Relaxed structures: Ga8Te3Se4S

In Ga8Te3Se4S, one Te atom in 6 (site 1 of 3) was replaced by As, Br or Bi. All runs used one cell of 32 atoms, in which the atoms and the lattice relaxed.

Ga8Te3Se4S (P1), relaxed in rVV10:
32
Lattice="-1.3362 -3.9518 6.7025 -1.3355 3.9517 6.7025 -15.3827 1.9744 -6.4987" pbc="T T T"
Te -14.211 1.97 -3.975
Ga -13.292 1.973 -1.473
Ga -10.868 1.973 -0.985
Te -14.843 -0.004 -0.597
Te -14.843 3.948 -0.597
Se -6.731 1.98 -0.15
Se -9.991 -0.005 0.364
Ga -5.855 0.002 1.209
Ga -3.409 0.002 1.63
Ga -13.957 -0.005 1.912
Ga -13.957 3.947 1.912
Ga -11.531 -0.004 2.388
Ga -11.53 3.947 2.389
Te -15.547 1.97 2.727
S -7.228 0.003 3.216
S -7.227 3.955 3.216
Se -10.626 -1.981 3.715
Se -10.626 1.97 3.715
Te -2.521 0.003 4.176
Ga -6.516 -1.974 4.496
Ga -6.516 1.978 4.496
Ga -4.098 -1.974 5.051
Ga -4.097 1.978 5.051
Ga -14.628 1.973 5.229
Ga -12.204 1.972 5.717
Se -8.067 1.98 6.553
Se -11.327 -0.005 7.066
Se -3.416 -1.972 7.464
Se -3.416 1.979 7.464
Ga -7.191 0.002 7.912
Ga -4.745 0.002 8.333
Te -3.857 0.003 10.878

As substituting for Te (site 1 of 3) in Ga8Te3Se4S (P1), 1 in 6, spin-polarized, relaxed in rVV10:
32
Lattice="-1.3793 -3.9509 6.6898 -1.3618 3.9475 6.6912 -15.0355 1.9395 -6.3403" pbc="T T T"
Te -13.992 1.946 -3.861
Ga -13.083 1.946 -1.362
Ga -10.658 1.942 -0.862
Te -14.659 -0.014 -0.508
Te -14.647 3.911 -0.505
Se -6.584 1.966 -0.123
Se -9.793 -0.036 0.485
Ga -5.711 -0.005 1.265
Ga -3.267 -0.008 1.834
Ga -13.783 -0.038 2
Ga -13.771 3.923 2.003
Ga -11.351 -0.037 2.49
Ga -11.339 3.919 2.492
Te -15.341 1.945 2.83
S -7.152 -0.002 3.234
S -7.112 3.946 3.244
Se -10.464 -2.01 3.827
Se -10.47 1.937 3.829
As -2.519 -0.01 4.199
Ga -6.385 -1.971 4.518
Ga -6.376 1.958 4.519
Ga -3.938 -1.838 5.024
Ga -3.93 1.822 5.026
Ga -14.471 1.945 5.342
Ga -12.041 1.942 5.833
Se -7.955 1.979 6.566
Se -11.162 -0.037 7.174
Se -3.401 -1.99 7.482
Se -3.391 1.971 7.483
Ga -7.122 -0.006 7.932
Ga -4.668 -0.008 8.345
Te -3.886 -0.012 10.898

Br substituting for Te (site 1 of 3) in Ga8Te3Se4S (P1), 1 in 6, relaxed in rVV10:
32
Lattice="-1.3382 -3.9551 6.722 -1.3259 3.9431 6.7174 -15.3084 1.954 -6.5111" pbc="T T T"
Te -14.176 1.963 -3.957
Ga -13.224 1.961 -1.465
Ga -10.797 1.953 -0.979
Te -14.8 0.001 -0.586
Te -14.791 3.926 -0.586
Se -6.713 1.971 -0.148
Se -9.934 -0.025 0.378
Ga -5.864 -0.01 1.189
Ga -3.369 -0.011 1.444
Ga -13.906 -0.035 1.925
Ga -13.896 3.946 1.924
Ga -11.475 -0.03 2.404
Ga -11.463 3.933 2.402
Te -15.468 1.958 2.752
S -7.163 -0.012 3.225
S -7.194 3.943 3.216
Se -10.559 -1.997 3.736
Se -10.581 1.949 3.736
Br -2.752 -0.023 4.117
Ga -6.54 -1.996 4.503
Ga -6.529 1.976 4.505
Ga -4.118 -2.141 5.136
Ga -4.103 2.109 5.135
Ga -14.58 1.956 5.266
Ga -12.149 1.948 5.748
Se -8.053 1.962 6.571
Se -11.263 -0.027 7.095
Se -3.287 -1.98 7.501
Se -3.272 1.947 7.505
Ga -7.147 -0.011 7.927
Ga -4.678 -0.012 8.347
Te -3.717 -0.017 10.886

Bi substituting for Te (site 1 of 3) in Ga8Te3Se4S (P1), 1 in 6, relaxed in rVV10:
32
Lattice="-1.3678 -3.9073 6.7679 -1.369 3.9041 6.7658 -15.3921 1.9571 -6.4887" pbc="T T T"
Te -14.189 1.95 -3.955
Ga -13.297 1.954 -1.437
Ga -10.875 1.953 -0.93
Te -14.855 -0.007 -0.536
Te -14.854 3.913 -0.537
Se -6.78 1.958 -0.153
Se -10.003 0 0.438
Ga -5.872 0.004 1.232
Ga -3.436 0.004 1.762
Ga -13.973 0.01 1.978
Ga -13.973 3.889 1.978
Ga -11.546 0.003 2.47
Ga -11.547 3.899 2.469
Te -15.589 1.949 2.819
S -7.325 0.002 3.228
S -7.296 3.908 3.245
Se -10.667 -1.955 3.822
Se -10.651 1.951 3.822
Bi -2.254 0.003 4.235
Ga -6.594 -1.936 4.54
Ga -6.594 1.94 4.54
Ga -4.177 -1.817 5.121
Ga -4.178 1.82 5.121
Ga -14.656 1.953 5.319
Ga -12.234 1.952 5.832
Se -8.148 1.954 6.616
Se -11.372 -0.003 7.205
Se -3.525 -1.949 7.525
Se -3.527 1.955 7.525
Ga -7.275 0.001 7.998
Ga -4.825 0.002 8.43
Te -3.977 0 10.998
